Relaxed structures: HfSn4SSe9

In a sheet of HfSn4SSe9, one Se atom in 18 (site 2 of 9) was replaced by P, Cl or As. All runs used one cell of 30 atoms, in which the atoms and the in-plane lattice relaxed.

P substituting for Se (site 2 of 9) in a sheet of HfSn4SSe9, 1 in 18, spin-polarized, relaxed in r2SCAN:
30
Lattice="16.6844 0.0104 0 -0.8608 7.5074 0 0 0 16.2632" pbc="T T F"
Se 0.862 1.999 6.489
Se 13.98 3.508 6.541
Se 0.443 5.755 6.498
Se 13.568 7.261 6.545
Se 4.466 0.513 6.552
Se 4.037 4.268 6.552
Se 7.071 6.516 6.601
P 7.496 2.761 6.73
S 10.985 1.224 6.752
S 10.547 5.045 6.752
Sn 3.068 2.254 8.064
Sn 9.635 3.005 8.103
Sn 16.226 3.761 8.068
Sn 2.652 6.008 8.091
Sn 15.793 7.512 8.074
Hf 6.633 0.793 8.19
Sn 13.137 1.505 8.154
Hf 6.21 4.484 8.189
Sn 12.706 5.26 8.156
Sn 9.271 6.766 8.198
Se 2.191 0.258 9.648
Se 1.765 3.999 9.646
Se 15.381 1.766 9.681
Se 5.271 2.506 9.733
Se 11.817 3.257 9.726
Se 14.955 5.504 9.684
Se 4.854 6.262 9.719
Se 8.781 0.972 9.786
Se 8.342 4.791 9.785
Se 11.464 7.019 9.772

P substituting for Se (site 2 of 9) in a sheet of HfSn4SSe9, 1 in 18, spin-polarized, relaxed in PBEsol:
30
Lattice="16.4809 0.0063 0 -0.852 7.4276 0 0 0 16.2632" pbc="T T F"
Se 4.456 0.5 6.526
Se 0.854 1.974 6.452
Se 13.796 3.466 6.533
Se 4.025 4.242 6.525
Se 0.433 5.696 6.468
Se 13.374 7.18 6.542
P 7.348 2.726 6.647
Se 6.99 6.445 6.588
S 10.818 1.215 6.77
S 10.39 4.968 6.771
Sn 3.058 2.233 8.022
Sn 9.433 2.959 8.149
Sn 16.034 3.712 8.054
Sn 2.621 5.947 8.068
Sn 15.593 7.432 8.063
Hf 6.596 0.8 8.175
Sn 12.961 1.494 8.176
Hf 6.173 4.429 8.176
Sn 12.543 5.189 8.178
Sn 9.162 6.688 8.229
Se 2.176 0.274 9.638
Se 1.762 3.945 9.636
Se 15.196 1.748 9.693
Se 5.251 2.482 9.743
Se 14.794 5.436 9.698
Se 4.796 6.199 9.691
Se 8.661 0.934 9.846
Se 11.645 3.218 9.764
Se 8.216 4.755 9.845
Se 11.333 6.939 9.812

P substituting for Se (site 2 of 9) in a sheet of HfSn4SSe9, 1 in 18, spin-polarized, relaxed in r2SCAN+rVV10:
30
Lattice="16.5967 0.0101 0 -0.8563 7.4683 0 0 0 16.2632" pbc="T T F"
Se 0.861 1.988 6.484
Se 13.908 3.489 6.535
Se 0.441 5.726 6.493
Se 13.496 7.224 6.54
Se 4.448 0.51 6.551
Se 4.021 4.248 6.55
Se 7.033 6.482 6.601
S 10.926 1.219 6.745
P 7.445 2.745 6.717
S 10.49 5.017 6.745
Sn 3.055 2.243 8.064
Sn 9.576 2.988 8.1
Sn 16.141 3.74 8.066
Sn 2.636 5.977 8.088
Sn 15.71 7.473 8.073
Hf 6.602 0.789 8.198
Sn 13.068 1.498 8.153
Hf 6.18 4.46 8.197
Sn 12.64 5.231 8.154
Sn 9.223 6.731 8.197
Se 1.755 3.978 9.649
Se 2.179 0.257 9.651
Se 15.299 1.757 9.683
Se 5.243 2.493 9.745
Se 11.752 3.239 9.727
Se 14.877 5.474 9.686
Se 4.823 6.229 9.724
Se 8.739 0.968 9.794
Se 8.303 4.766 9.793
Se 11.405 6.982 9.774

Cl substituting for Se (site 2 of 9) in a sheet of HfSn4SSe9, 1 in 18, spin-polarized, relaxed in r2SCAN:
30
Lattice="16.9015 -0.0016 0 -0.8773 7.5177 0 0 0 16.2632" pbc="T T F"
Se 0.375 5.759 6.443
Se 4.522 0.495 6.478
Se 0.822 2.005 6.463
Se 4.08 4.269 6.478
Se 14.151 3.498 6.598
Se 7.167 6.522 6.605
Se 13.708 7.255 6.565
Cl 7.426 2.741 6.677
S 11.131 1.353 6.86
S 10.717 4.949 6.863
Sn 3.093 2.245 8.025
Sn 2.623 6.001 7.977
Sn 16.89 -0.002 8.052
Hf 6.629 0.7 8.127
Sn 16.445 3.751 8.063
Hf 6.179 4.546 8.124
Sn 13.368 1.49 8.214
Sn 12.928 5.283 8.216
Sn 9.383 6.776 8.214
Sn 10.046 3.043 8.462
Se 2.209 0.215 9.602
Se 5.361 2.503 9.613
Se 1.763 4.01 9.602
Se 8.797 1.037 9.698
Se 15.621 1.747 9.693
Se 8.369 4.715 9.695
Se 15.182 5.527 9.686
Se 4.932 6.261 9.652
Se 11.611 7.014 9.803
Se 12.173 3.272 9.93

Cl substituting for Se (site 2 of 9) in a sheet of HfSn4SSe9, 1 in 18, spin-polarized, relaxed in PBEsol:
30
Lattice="16.7536 -0.0065 0 -0.8717 7.4446 0 0 0 16.2632" pbc="T T F"
Se 0.816 1.988 6.429
Se 0.373 5.704 6.41
Se 4.509 0.498 6.461
Se 4.07 4.222 6.46
Se 13.577 7.179 6.547
Se 14.018 3.46 6.579
Se 7.087 6.453 6.616
Cl 7.387 2.714 6.72
S 11.027 1.336 6.857
S 10.616 4.903 6.86
Sn 16.739 -0.007 8.029
Sn 3.063 2.221 8.002
Sn 16.298 3.711 8.042
Sn 2.604 5.942 7.956
Hf 6.568 0.688 8.149
Hf 6.12 4.495 8.146
Sn 13.25 1.474 8.219
Sn 12.812 5.227 8.221
Sn 9.294 6.708 8.228
Sn 9.943 3.01 8.465
Se 2.189 0.21 9.592
Se 5.31 2.474 9.633
Se 1.747 3.969 9.592
Se 8.707 1.017 9.725
Se 15.496 1.727 9.694
Se 8.28 4.672 9.721
Se 15.059 5.471 9.688
Se 4.879 6.195 9.676
Se 11.508 6.943 9.821
Se 12.071 3.237 9.942

Cl substituting for Se (site 2 of 9) in a sheet of HfSn4SSe9, 1 in 18, spin-polarized, relaxed in r2SCAN+rVV10:
30
Lattice="16.806 -0.0041 0 -0.8734 7.4811 0 0 0 16.2632" pbc="T T F"
Se 0.374 5.731 6.439
Se 4.501 0.497 6.471
Se 0.817 1.996 6.457
Se 4.061 4.243 6.471
Se 14.07 3.479 6.594
Se 7.127 6.489 6.602
Se 13.627 7.217 6.561
Cl 7.41 2.729 6.688
S 11.064 1.341 6.854
S 10.65 4.927 6.857
Sn 3.074 2.233 8.019
Sn 2.611 5.972 7.976
Sn 16.794 -0.005 8.051
Hf 6.591 0.698 8.13
Sn 16.352 3.731 8.063
Hf 6.144 4.522 8.127
Sn 13.291 1.481 8.215
Sn 12.852 5.254 8.216
Sn 9.328 6.742 8.216
Sn 9.978 3.026 8.457
Se 2.198 0.216 9.602
Se 5.328 2.489 9.619
Se 1.756 3.988 9.603
Se 8.747 1.025 9.708
Se 15.534 1.735 9.695
Se 8.319 4.697 9.706
Se 15.096 5.499 9.69
Se 4.897 6.229 9.657
Se 11.541 6.977 9.807
Se 12.101 3.253 9.929

As substituting for Se (site 2 of 9) in a sheet of HfSn4SSe9, 1 in 18, spin-polarized, relaxed in r2SCAN:
30
Lattice="16.6979 0.0091 0 -0.862 7.5169 0 0 0 16.2632" pbc="T T F"
Se 0.871 2.002 6.477
Se 13.991 3.508 6.523
Se 0.432 5.76 6.477
Se 13.588 7.272 6.528
Se 4.502 0.515 6.592
As 7.457 2.76 6.59
Se 4.073 4.28 6.59
S 11.003 1.203 6.735
S 10.561 5.071 6.735
Se 7.058 6.523 6.656
Sn 13.144 1.503 8.135
Sn 3.071 2.257 8.056
Sn 9.634 3.006 8.056
Sn 16.232 3.759 8.05
Sn 12.715 5.266 8.135
Sn 2.622 6.012 8.063
Sn 15.799 7.523 8.059
Sn 9.285 6.774 8.204
Hf 6.641 0.769 8.307
Hf 6.205 4.517 8.308
Se 2.187 0.257 9.637
Se 1.761 4.003 9.634
Se 15.39 1.769 9.664
Se 11.81 3.258 9.692
Se 14.969 5.506 9.665
Se 8.82 0.982 9.803
Se 5.286 2.511 9.787
Se 8.381 4.793 9.799
Se 4.824 6.268 9.76
Se 11.491 7.028 9.763

As substituting for Se (site 2 of 9) in a sheet of HfSn4SSe9, 1 in 18, spin-polarized, relaxed in PBEsol:
30
Lattice="16.4338 -0.0013 0 -0.853 7.4386 0 0 0 16.2632" pbc="T T F"
Se 0.946 1.987 6.364
Se 13.767 3.462 6.358
Se 0.466 5.716 6.357
Se 13.338 7.196 6.367
Se 4.65 0.541 6.698
S 10.726 1.197 6.662
As 7.068 2.696 6.668
Se 4.221 4.263 6.7
S 10.299 4.972 6.662
Se 6.864 6.428 6.852
Sn 16.39 0.005 7.924
Sn 15.99 3.704 7.909
Sn 12.904 1.495 7.995
Sn 12.497 5.187 7.993
Sn 3.072 2.238 8.054
Sn 9.367 2.959 8.077
Sn 2.578 5.95 8.061
Sn 9.137 6.694 8.181
Hf 6.579 0.761 8.619
Hf 6.146 4.453 8.626
Se 15.122 1.75 9.531
Se 14.731 5.429 9.535
Se 2.098 0.26 9.595
Se 11.61 3.222 9.601
Se 1.687 3.939 9.593
Se 11.356 6.951 9.664
Se 8.795 0.95 9.942
Se 8.348 4.782 9.942
Se 4.641 6.186 9.912
Se 5.179 2.467 10.036

As substituting for Se (site 2 of 9) in a sheet of HfSn4SSe9, 1 in 18, spin-polarized, relaxed in r2SCAN+rVV10:
30
Lattice="16.6125 0.0085 0 -0.8579 7.4798 0 0 0 16.2632" pbc="T T F"
Se 0.876 1.993 6.473
Se 13.923 3.491 6.507
Se 0.437 5.733 6.471
Se 13.522 7.236 6.511
Se 4.485 0.513 6.599
As 7.406 2.746 6.603
Se 4.057 4.26 6.596
S 10.945 1.199 6.719
S 10.505 5.042 6.719
Se 7.014 6.49 6.663
Sn 16.151 3.74 8.043
Sn 13.079 1.494 8.12
Sn 3.059 2.246 8.068
Sn 9.59 2.991 8.054
Sn 12.652 5.24 8.12
Sn 2.611 5.983 8.073
Sn 15.72 7.485 8.053
Sn 9.234 6.739 8.193
Hf 6.603 0.768 8.327
Hf 6.169 4.492 8.327
Se 2.169 0.255 9.644
Se 1.745 3.983 9.641
Se 15.307 1.759 9.657
Se 11.754 3.243 9.684
Se 14.889 5.477 9.658
Se 11.431 6.992 9.75
Se 8.785 0.978 9.809
Se 5.247 2.497 9.813
Se 8.347 4.769 9.804
Se 4.791 6.237 9.782
